Computed properties of SnGe7Pb4 (Cm)

This crystal was built from SnGe7Si4 (Cm; itself made from Ge by substitution) by replacing Si by Pb.

Method
The geometry is from PBEsol (420 eV cutoff) under symmetry constraints. Single-point runs followed with r2SCAN. Values from the machine-learned potential MACE-MPA-0 follow a separate relaxation.

Computing times, on virtual CPUs of a shared Intel Xeon (Granite Rapids) server
Method | k-points | One run
PBEsol | 8×8×4 | 4.1 min on 4 CPUs
r2SCAN | 8×8×4 | 5.2 min on 2 CPUs
MACE-MPA-0 | n/a | under 1 s on 1 CPU
One run is the wall time to compute the 12-atom cell from scratch, at fixed geometry with those k-points, plus any analysis of its bands, orbitals and charges, which differs between methods.

The density of states is a broadened average over interpolated bands, and can be 20% or more from the value at the Fermi level itself.

Structure
Monoclinic, Cm (No. 8), with a = 16.242 Å, b = 4.294 Å, c = 10.492 Å, β = 105.7°
Pb 2a (0.5340, 0, 0.1504), 2a (0.0780, 0, 0.5790), 2a (0.8603, 0, 0.7729), 2a (0.7429, 0, 0.9406)
Ge 2a (0.2571, 0, 0.1037), 2a (0.3999, 0, 0.2683), 2a (0.1404, 0, 0.2158), 2a (0.2080, 0, 0.4537), 2a (0.9151, 0, 0.4015), 2a (0.7928, 0, 0.5061), 2a (0.5957, 0, 0.7431)
Sn 2a (0.4756, 0, 0.8649)

Properties
Formation energy (eV/atom): PBEsol gives 0.235, MACE-MPA-0 gives 0.191
Volume per atom (Å³): PBEsol gives 29.35, MACE-MPA-0 gives 30.16
Bulk modulus (GPa): MACE-MPA-0 gives 37
Density of states within 0.4 eV of E_F (states/eV per atom): PBEsol gives 0.24, r2SCAN gives 0.19

It has no band gap in PBEsol, and the states at the Fermi level are mainly Ge p and Pb p.

Stability
At 0 K, MACE-MPA-0 finds no imaginary vibration in a supercell of 24 atoms. In PBEsol it is unstable against its elements.